Relaxed structures: Si4GeC3

One point defect at a time was put into Si4GeC3: Ge vacancy; C vacancy; C interstitial. The perfect cell has 32 atoms. Its lattice was held, and the atoms relaxed.

A neutral C interstitial in Si4GeC3 (P-43m), 32-atom cell, relaxed in PBE (VASP):
33
Lattice="-4.6859 -4.6859 4.6859 4.6859 -4.6859 4.6859 -4.6859 4.6859 4.6859" pbc="T T T"
Si 1.197 -1.316 1.36
Si -1.2 -1.613 3.477
C 2.289 -2.293 4.392
C -2.382 -2.546 4.659
Ge -0.036 -0.11 4.665
Ge 4.416 -4.784 4.826
Si -1.223 -3.617 5.791
Si -3.329 -1.285 5.89
Si -1.414 1.185 5.926
Si 1.256 -1.535 5.976
Si 2.456 -4.895 6.679
C 2.154 -3.148 6.83
C -2.365 -4.712 6.892
C -0.286 -2.321 6.989
C -4.555 -2.186 7.01
C -2.457 -0.025 7.025
C -4.703 2.115 7.017
Si -1.346 -5.97 7.893
Si -3.461 -3.521 7.952
Si -1.482 -1.323 8.026
Si 1.087 -3 8.229
Si -5.9 -1.123 8.195
Si -3.581 1.058 8.161
Ge 0.054 -4.764 9.191
C -2.457 -2.511 9.203
C -4.81 0.019 9.263
C -7.068 -2.207 9.491
Ge -3.799 -1.414 10.242
Si -1.138 -7.547 10.453
Si -1.352 -3.532 10.559
C -4.841 -2.474 11.624
C -2.413 -4.765 11.717
Si -3.543 -3.5 12.747
